Relaxed structures: TiWPtAl3

A uniaxial stress strained TiWPtAl3 along [010]. Positive strain is tensile. Indices refer to the conventional cell of the ordered crystal (Amm2). The atoms and the rest of the lattice relaxed, so that the only stress is the imposed one.

TiWPtAl3 (Amm2), relaxed in r2SCAN+SOC:
{"group": "Amm2", "cell": {"a": 4.186, "b": 3.649, "c": 11.801}, "sites": [["Al", "2a", 0, 0, 0.503], ["Al", "2b", 0.5, 0, 0.0018], ["Al", "2b", 0.5, 0, 0.3219], ["Pt", "2b", 0.5, 0, 0.6621], ["Ti", "2a", 0, 0, 0.1676], ["W", "2a", 0, 0, 0.8436]]}

TiWPtAl3 (Amm2), relaxed in HISS:
{"group": "Amm2", "cell": {"a": 4.198, "b": 3.598, "c": 11.801}, "sites": [["Al", "2a", 0, 0, 0.5034], ["Al", "2b", 0.5, 0, 0.0014], ["Al", "2b", 0.5, 0, 0.3212], ["Pt", "2b", 0.5, 0, 0.6619], ["Ti", "2a", 0, 0, 0.1687], ["W", "2a", 0, 0, 0.8435]]}

TiWPtAl3 (Amm2), -1% uniaxial strain along [010], relaxed in r2SCAN:
{"group": "Amm2", "cell": {"a": 4.209, "b": 3.602, "c": 11.877}, "sites": [["Al", "2a", 0, 0, 0.5028], ["Al", "2b", 0.5, 0, 0.0014], ["Al", "2b", 0.5, 0, 0.3219], ["Pt", "2b", 0.5, 0, 0.6618], ["Ti", "2a", 0, 0, 0.1684], ["W", "2a", 0, 0, 0.8436]]}

TiWPtAl3 (Amm2), -1% uniaxial strain along [010], relaxed in PBEsol:
{"group": "Amm2", "cell": {"a": 4.192, "b": 3.6, "c": 11.823}, "sites": [["Al", "2a", 0, 0, 0.5032], ["Al", "2b", 0.5, 0, 0.0018], ["Al", "2b", 0.5, 0, 0.3216], ["Pt", "2b", 0.5, 0, 0.6625], ["Ti", "2a", 0, 0, 0.1684], ["W", "2a", 0, 0, 0.8426]]}

TiWPtAl3 (Amm2), -1% uniaxial strain along [010], relaxed in r2SCAN+SOC:
{"group": "Amm2", "cell": {"a": 4.2, "b": 3.612, "c": 11.853}, "sites": [["Al", "2a", 0, 0, 0.5029], ["Al", "2b", 0.5, 0, 0.0016], ["Al", "2b", 0.5, 0, 0.3218], ["Pt", "2b", 0.5, 0, 0.662], ["Ti", "2a", 0, 0, 0.1681], ["W", "2a", 0, 0, 0.8435]]}

TiWPtAl3 (Amm2), -1% uniaxial strain along [010], relaxed in HSE06:
{"group": "Amm2", "cell": {"a": 4.221, "b": 3.573, "c": 11.901}, "sites": [["Al", "2a", 0, 0, 0.5032], ["Al", "2b", 0.5, 0, 0.0011], ["Al", "2b", 0.5, 0, 0.3211], ["Pt", "2b", 0.5, 0, 0.6615], ["Ti", "2a", 0, 0, 0.1696], ["W", "2a", 0, 0, 0.8435]]}

TiWPtAl3 (Amm2), -1% uniaxial strain along [010], relaxed in HISS:
{"group": "Amm2", "cell": {"a": 4.21, "b": 3.562, "c": 11.856}, "sites": [["Al", "2a", 0, 0, 0.5032], ["Al", "2b", 0.5, 0, 0.0011], ["Al", "2b", 0.5, 0, 0.3212], ["Pt", "2b", 0.5, 0, 0.6617], ["Ti", "2a", 0, 0, 0.1693], ["W", "2a", 0, 0, 0.8435]]}

TiWPtAl3 (Amm2), -2% uniaxial strain along [010], relaxed in r2SCAN:
{"group": "Amm2", "cell": {"a": 4.223, "b": 3.566, "c": 11.931}, "sites": [["Al", "2a", 0, 0, 0.5028], ["Al", "2b", 0.5, 0, 0.0013], ["Al", "2b", 0.5, 0, 0.3219], ["Pt", "2b", 0.5, 0, 0.6616], ["Ti", "2a", 0, 0, 0.169], ["W", "2a", 0, 0, 0.8435]]}

TiWPtAl3 (Amm2), -2% uniaxial strain along [010], relaxed in PBEsol:
{"group": "Amm2", "cell": {"a": 4.206, "b": 3.563, "c": 11.877}, "sites": [["Al", "2a", 0, 0, 0.5032], ["Al", "2b", 0.5, 0, 0.0016], ["Al", "2b", 0.5, 0, 0.3215], ["Pt", "2b", 0.5, 0, 0.6622], ["Ti", "2a", 0, 0, 0.1689], ["W", "2a", 0, 0, 0.8425]]}

TiWPtAl3 (Amm2), -2% uniaxial strain along [010], relaxed in r2SCAN+SOC:
{"group": "Amm2", "cell": {"a": 4.215, "b": 3.576, "c": 11.906}, "sites": [["Al", "2a", 0, 0, 0.5028], ["Al", "2b", 0.5, 0, 0.0014], ["Al", "2b", 0.5, 0, 0.3218], ["Pt", "2b", 0.5, 0, 0.6618], ["Ti", "2a", 0, 0, 0.1687], ["W", "2a", 0, 0, 0.8435]]}

TiWPtAl3 (Amm2), -2% uniaxial strain along [010], relaxed in HSE06:
{"group": "Amm2", "cell": {"a": 4.234, "b": 3.536, "c": 11.956}, "sites": [["Al", "2a", 0, 0, 0.5031], ["Al", "2b", 0.5, 0, 0.0009], ["Al", "2b", 0.5, 0, 0.3211], ["Pt", "2b", 0.5, 0, 0.6612], ["Ti", "2a", 0, 0, 0.1701], ["W", "2a", 0, 0, 0.8435]]}

TiWPtAl3 (Amm2), -2% uniaxial strain along [010], relaxed in HISS:
{"group": "Amm2", "cell": {"a": 4.222, "b": 3.526, "c": 11.912}, "sites": [["Al", "2a", 0, 0, 0.5031], ["Al", "2b", 0.5, 0, 0.0009], ["Al", "2b", 0.5, 0, 0.3212], ["Pt", "2b", 0.5, 0, 0.6614], ["Ti", "2a", 0, 0, 0.1698], ["W", "2a", 0, 0, 0.8435]]}

TiWPtAl3 (Amm2), -3% uniaxial strain along [010], relaxed in r2SCAN:
{"group": "Amm2", "cell": {"a": 4.238, "b": 3.529, "c": 11.987}, "sites": [["Al", "2a", 0, 0, 0.5027], ["Al", "2b", 0.5, 0, 0.0011], ["Al", "2b", 0.5, 0, 0.3218], ["Pt", "2b", 0.5, 0, 0.6614], ["Ti", "2a", 0, 0, 0.1696], ["W", "2a", 0, 0, 0.8434]]}

TiWPtAl3 (Amm2), -3% uniaxial strain along [010], relaxed in PBEsol:
{"group": "Amm2", "cell": {"a": 4.221, "b": 3.527, "c": 11.933}, "sites": [["Al", "2a", 0, 0, 0.5031], ["Al", "2b", 0.5, 0, 0.0014], ["Al", "2b", 0.5, 0, 0.3215], ["Pt", "2b", 0.5, 0, 0.662], ["Ti", "2a", 0, 0, 0.1695], ["W", "2a", 0, 0, 0.8425]]}

TiWPtAl3 (Amm2), -3% uniaxial strain along [010], relaxed in r2SCAN+SOC:
{"group": "Amm2", "cell": {"a": 4.23, "b": 3.539, "c": 11.962}, "sites": [["Al", "2a", 0, 0, 0.5028], ["Al", "2b", 0.5, 0, 0.0012], ["Al", "2b", 0.5, 0, 0.3218], ["Pt", "2b", 0.5, 0, 0.6615], ["Ti", "2a", 0, 0, 0.1693], ["W", "2a", 0, 0, 0.8434]]}

TiWPtAl3 (Amm2), -3% uniaxial strain along [010], relaxed in HSE06:
{"group": "Amm2", "cell": {"a": 4.246, "b": 3.5, "c": 12.014}, "sites": [["Al", "2a", 0, 0, 0.5031], ["Al", "2b", 0.5, 0, 0.0006], ["Al", "2b", 0.5, 0, 0.321], ["Pt", "2b", 0.5, 0, 0.6609], ["Ti", "2a", 0, 0, 0.1708], ["W", "2a", 0, 0, 0.8435]]}

TiWPtAl3 (Amm2), -3% uniaxial strain along [010], relaxed in HISS:
{"group": "Amm2", "cell": {"a": 4.234, "b": 3.49, "c": 11.97}, "sites": [["Al", "2a", 0, 0, 0.5031], ["Al", "2b", 0.5, 0, 0.0007], ["Al", "2b", 0.5, 0, 0.3212], ["Pt", "2b", 0.5, 0, 0.6612], ["Ti", "2a", 0, 0, 0.1704], ["W", "2a", 0, 0, 0.8434]]}

TiWPtAl3 (Amm2), -3% uniaxial strain along [010], other dimensions held, relaxed in r2SCAN:
{"group": "Amm2", "cell": {"a": 4.195, "b": 3.529, "c": 11.825}, "sites": [["Al", "2a", 0, 0, 0.5028], ["Al", "2b", 0.5, 0, 0.0009], ["Al", "2b", 0.5, 0, 0.3226], ["Pt", "2b", 0.5, 0, 0.6617], ["Ti", "2a", 0, 0, 0.1685], ["W", "2a", 0, 0, 0.8434]]}

TiWPtAl3 (Amm2), -3% uniaxial strain along [010], other dimensions held, relaxed in PBEsol:
{"group": "Amm2", "cell": {"a": 4.178, "b": 3.527, "c": 11.772}, "sites": [["Al", "2a", 0, 0, 0.5032], ["Al", "2b", 0.5, 0, 0.0012], ["Al", "2b", 0.5, 0, 0.3223], ["Pt", "2b", 0.5, 0, 0.6622], ["Ti", "2a", 0, 0, 0.1684], ["W", "2a", 0, 0, 0.8426]]}

TiWPtAl3 (Amm2), -3% uniaxial strain along [010], other dimensions held, relaxed in r2SCAN+SOC:
{"group": "Amm2", "cell": {"a": 4.186, "b": 3.539, "c": 11.801}, "sites": [["Al", "2a", 0, 0, 0.5029], ["Al", "2b", 0.5, 0, 0.0011], ["Al", "2b", 0.5, 0, 0.3226], ["Pt", "2b", 0.5, 0, 0.6618], ["Ti", "2a", 0, 0, 0.1682], ["W", "2a", 0, 0, 0.8434]]}

TiWPtAl3 (Amm2), -3% uniaxial strain along [010], other dimensions held, relaxed in HSE06:
{"group": "Amm2", "cell": {"a": 4.209, "b": 3.5, "c": 11.847}, "sites": [["Al", "2a", 0, 0, 0.5032], ["Al", "2b", 0.5, 0, 0.0005], ["Al", "2b", 0.5, 0, 0.3218], ["Pt", "2b", 0.5, 0, 0.6613], ["Ti", "2a", 0, 0, 0.1696], ["W", "2a", 0, 0, 0.8435]]}

TiWPtAl3 (Amm2), -3% uniaxial strain along [010], other dimensions held, relaxed in HISS:
{"group": "Amm2", "cell": {"a": 4.198, "b": 3.49, "c": 11.802}, "sites": [["Al", "2a", 0, 0, 0.5032], ["Al", "2b", 0.5, 0, 0.0006], ["Al", "2b", 0.5, 0, 0.322], ["Pt", "2b", 0.5, 0, 0.6615], ["Ti", "2a", 0, 0, 0.1693], ["W", "2a", 0, 0, 0.8435]]}
